Relaxed structures: RbCrSe2

In RbCrSe2, a fraction x of the Rb atoms was replaced by Cs. Every composition used one cell of 12 atoms with 3 of these sites, and the atoms and the lattice relaxed.

RbCrSe2 (R3m), spin-polarized, relaxed in HSE06 (our DFT code):
{"group": "R3m", "cell": {"a": 3.851, "c": 23.252}, "sites": [["Cr", "3a", 0, 0, 0.1681], ["Rb", "3a", 0, 0, 0], ["Se", "3a", 0, 0, 0.5583], ["Se", "3a", 0, 0, 0.7776]]}

RbCrSe2 (R3m), spin-polarized, relaxed in PBEsol (our DFT code):
{"group": "R3m", "cell": {"a": 3.806, "c": 22.825}, "sites": [["Cr", "3a", 0, 0, 0.1683], ["Rb", "3a", 0, 0, 0.9998], ["Se", "3a", 0, 0, 0.558], ["Se", "3a", 0, 0, 0.7779]]}

RbCrSe2 (R3m), spin-polarized, relaxed in r2SCAN+rVV10 (our DFT code):
{"group": "R3m", "cell": {"a": 3.825, "c": 23.138}, "sites": [["Cr", "3a", 0, 0, 0.1682], ["Rb", "3a", 0, 0, 0], ["Se", "3a", 0, 0, 0.5589], ["Se", "3a", 0, 0, 0.7769]]}

RbCrSe2 (started in R3m), spin-polarized, relaxed in mBEEF (VASP):
{"group": "Cm", "cell": {"a": 6.699, "b": 3.868, "c": 8.095, "beta": 106.02}, "sites": [["Cr", "2a", 0.3322, 0.5, 0.4954], ["Rb", "2a", 0.4995, 0.5, 0.0001], ["Se", "2a", 0.2219, 0, 0.6654], ["Se", "2a", 0.4424, 0, 0.327]]}

RbCrSe2 (R3m), spin-polarized, relaxed in r2SCANh (our DFT code):
{"group": "R3m", "cell": {"a": 3.844, "c": 23.27}, "sites": [["Cr", "3a", 0, 0, 0.1681], ["Rb", "3a", 0, 0, 0], ["Se", "3a", 0, 0, 0.5587], ["Se", "3a", 0, 0, 0.7772]]}

RbCrSe2 (R3m), spin-polarized, relaxed in LDA (CP2K):
{"group": "R3m", "cell": {"a": 3.771, "c": 22.557}, "sites": [["Cr", "3a", 0, 0, 0.1683], ["Rb", "3a", 0, 0, 0.9998], ["Se", "3a", 0, 0, 0.5585], ["Se", "3a", 0, 0, 0.7775]]}

CsRb2Cr3Se6 (Cm), spin-polarized, relaxed in PBEsol (our DFT code):
{"group": "Cm", "cell": {"a": 6.61, "b": 11.449, "c": 8.023, "beta": 105.96}, "sites": [["Cr", "2a", 0.3327, 0.5, 0.4967], ["Cr", "4b", 0.3312, 0.1664, 0.4943], ["Cs", "2a", 0.0015, 0, 0.0026], ["Rb", "4b", 0.4997, 0.1668, 0.9998], ["Se", "2a", 0.224, 0, 0.6633], ["Se", "2a", 0.4478, 0, 0.3289], ["Se", "4b", 0.2196, 0.3319, 0.6632], ["Se", "4b", 0.4404, 0.3321, 0.3289]]}

CsRb2Cr3Se6 (Cm), spin-polarized, relaxed in r2SCAN (our DFT code):
{"group": "Cm", "cell": {"a": 6.687, "b": 11.582, "c": 8.189, "beta": 105.81}, "sites": [["Cr", "2a", 0.1674, 0, 0.5031], ["Cr", "4b", 0.1684, 0.3335, 0.505], ["Cs", "2a", 0.4989, 0.5, 0.9984], ["Rb", "4b", 0.0006, 0.3333, 0.0009], ["Se", "2a", 0.0524, 0.5, 0.6723], ["Se", "2a", 0.2753, 0.5, 0.3354], ["Se", "4b", 0.06, 0.168, 0.6724], ["Se", "4b", 0.2799, 0.1682, 0.3351]]}

CsRb2Cr3Se6 (Cm), spin-polarized, relaxed in r2SCAN+rVV10 (our DFT code):
{"group": "Cm", "cell": {"a": 6.642, "b": 11.504, "c": 8.145, "beta": 105.79}, "sites": [["Cr", "2a", 0.3327, 0.5, 0.497], ["Cr", "4b", 0.3314, 0.1665, 0.4948], ["Cs", "2a", 0.0012, 0, 0.0015], ["Rb", "4b", 0.4995, 0.1668, 0.9992], ["Se", "2a", 0.2254, 0, 0.6658], ["Se", "2a", 0.4474, 0, 0.3265], ["Se", "4b", 0.2203, 0.3317, 0.6661], ["Se", "4b", 0.4395, 0.332, 0.3265]]}

CsRb2Cr3Se6 (Cm), spin-polarized, relaxed in mBEEF (VASP):
{"group": "Cm", "cell": {"a": 6.721, "b": 11.645, "c": 8.222, "beta": 105.83}, "sites": [["Cr", "2a", 0.3325, 0.5, 0.4968], ["Cr", "4b", 0.3318, 0.1666, 0.4952], ["Cs", "2a", 0.0009, 0, 0.0014], ["Rb", "4b", 0.4993, 0.1667, 0.9991], ["Se", "2a", 0.2238, 0, 0.6618], ["Se", "2a", 0.4483, 0, 0.3304], ["Se", "4b", 0.2192, 0.3318, 0.6621], ["Se", "4b", 0.4409, 0.332, 0.3304]]}

CsRb2Cr3Se6 (Cm), spin-polarized, relaxed in r2SCANh (our DFT code):
{"group": "Cm", "cell": {"a": 6.678, "b": 11.565, "c": 8.192, "beta": 105.78}, "sites": [["Cr", "2a", 0.1675, 0, 0.5031], ["Cr", "4b", 0.1685, 0.3334, 0.505], ["Cs", "2a", 0.4989, 0.5, 0.9987], ["Rb", "4b", 0.0004, 0.3332, 0.0007], ["Se", "2a", 0.0527, 0.5, 0.6727], ["Se", "2a", 0.2751, 0.5, 0.3351], ["Se", "4b", 0.0601, 0.168, 0.6727], ["Se", "4b", 0.2799, 0.1682, 0.3348]]}

CsRb2Cr3Se6 (Cm), spin-polarized, relaxed in LDA (CP2K):
{"group": "Cm", "cell": {"a": 6.557, "b": 11.357, "c": 7.941, "beta": 105.99}, "sites": [["Cr", "2a", 0.167, 0, 0.5031], ["Cr", "4b", 0.1689, 0.3336, 0.5057], ["Cs", "2a", 0.4986, 0.5, 0.9977], ["Rb", "4b", 0.0004, 0.3332, 0.0002], ["Se", "2a", 0.0517, 0.5, 0.672], ["Se", "2a", 0.275, 0.5, 0.3359], ["Se", "4b", 0.0602, 0.1681, 0.672], ["Se", "4b", 0.2804, 0.1684, 0.3358]]}

Cs2RbCr3Se6 (Cm), spin-polarized, relaxed in PBEsol (our DFT code):
{"group": "Cm", "cell": {"a": 6.628, "b": 11.48, "c": 8.117, "beta": 105.81}, "sites": [["Cr", "2a", 0.1642, 0, 0.4936], ["Cr", "4b", 0.1655, 0.3332, 0.4959], ["Cs", "4b", 0.3342, 0.3335, 0.0018], ["Rb", "2a", 0.3324, 0, 0.9986], ["Se", "2a", 0.0509, 0.5, 0.6606], ["Se", "2a", 0.2724, 0.5, 0.3315], ["Se", "4b", 0.0549, 0.1654, 0.6606], ["Se", "4b", 0.2795, 0.1655, 0.3316]]}

Cs2RbCr3Se6 (Cm), spin-polarized, relaxed in r2SCAN (our DFT code):
{"group": "Cm", "cell": {"a": 6.708, "b": 11.618, "c": 8.299, "beta": 105.64}, "sites": [["Cr", "2a", 0.1646, 0, 0.4944], ["Cr", "4b", 0.1655, 0.3333, 0.4962], ["Cs", "4b", 0.3339, 0.3335, 0.0008], ["Rb", "2a", 0.3324, 0, 0.9984], ["Se", "2a", 0.0511, 0.5, 0.6621], ["Se", "2a", 0.2721, 0.5, 0.3305], ["Se", "4b", 0.0554, 0.1653, 0.6617], ["Se", "4b", 0.2792, 0.1654, 0.3306]]}

Cs2RbCr3Se6 (Cm), spin-polarized, relaxed in r2SCAN+rVV10 (our DFT code):
{"group": "Cm", "cell": {"a": 6.66, "b": 11.535, "c": 8.254, "beta": 105.62}, "sites": [["Cr", "2a", 0.0022, 0.5, 0.5059], ["Cr", "4b", 0.0012, 0.1668, 0.5038], ["Cs", "4b", 0.3328, 0.3335, 0.9992], ["Rb", "2a", 0.3343, 0, 0.0016], ["Se", "2a", 0.1153, 0, 0.3368], ["Se", "2a", 0.3952, 0.5, 0.6706], ["Se", "4b", 0.1108, 0.3348, 0.337], ["Se", "4b", 0.3878, 0.1654, 0.6706]]}

CsCrSe2 (R3m), spin-polarized, relaxed in HSE06 (our DFT code):
{"group": "R3m", "cell": {"a": 3.887, "c": 24.188}, "sites": [["Cr", "3a", 0, 0, 0.1681], ["Cs", "3a", 0, 0, 0], ["Se", "3a", 0, 0, 0.5556], ["Se", "3a", 0, 0, 0.7804]]}

CsCrSe2 (R3m), spin-polarized, relaxed in PBEsol (our DFT code):
{"group": "R3m", "cell": {"a": 3.837, "c": 23.682}, "sites": [["Cr", "3a", 0, 0, 0.1683], ["Cs", "3a", 0, 0, 0.9997], ["Se", "3a", 0, 0, 0.5554], ["Se", "3a", 0, 0, 0.7806]]}

CsCrSe2 (R3m), spin-polarized, relaxed in r2SCAN (our DFT code):
{"group": "R3m", "cell": {"a": 3.885, "c": 24.272}, "sites": [["Cr", "3a", 0, 0, 0.1682], ["Cs", "3a", 0, 0, 0], ["Se", "3a", 0, 0, 0.5556], ["Se", "3a", 0, 0, 0.7803]]}

CsCrSe2 (R3m), spin-polarized, relaxed in r2SCAN+rVV10 (our DFT code):
{"group": "R3m", "cell": {"a": 3.856, "c": 24.141}, "sites": [["Cr", "3a", 0, 0, 0.1682], ["Cs", "3a", 0, 0, 0], ["Se", "3a", 0, 0, 0.556], ["Se", "3a", 0, 0, 0.7799]]}

CsCrSe2 (started in R3m), spin-polarized, relaxed in mBEEF (VASP):
{"group": "Cm", "cell": {"a": 6.774, "b": 3.913, "c": 8.431, "beta": 105.55}, "sites": [["Cr", "2a", 0.3316, 0.5, 0.4956], ["Cs", "2a", 0.0003, 0, 0.0001], ["Se", "2a", 0.2188, 0, 0.6562], ["Se", "2a", 0.4453, 0, 0.3361]]}

CsCrSe2 (R3m), spin-polarized, relaxed in r2SCANh (our DFT code):
{"group": "R3m", "cell": {"a": 3.878, "c": 24.284}, "sites": [["Cr", "3a", 0, 0, 0.1681], ["Cs", "3a", 0, 0, 0], ["Se", "3a", 0, 0, 0.5557], ["Se", "3a", 0, 0, 0.7801]]}
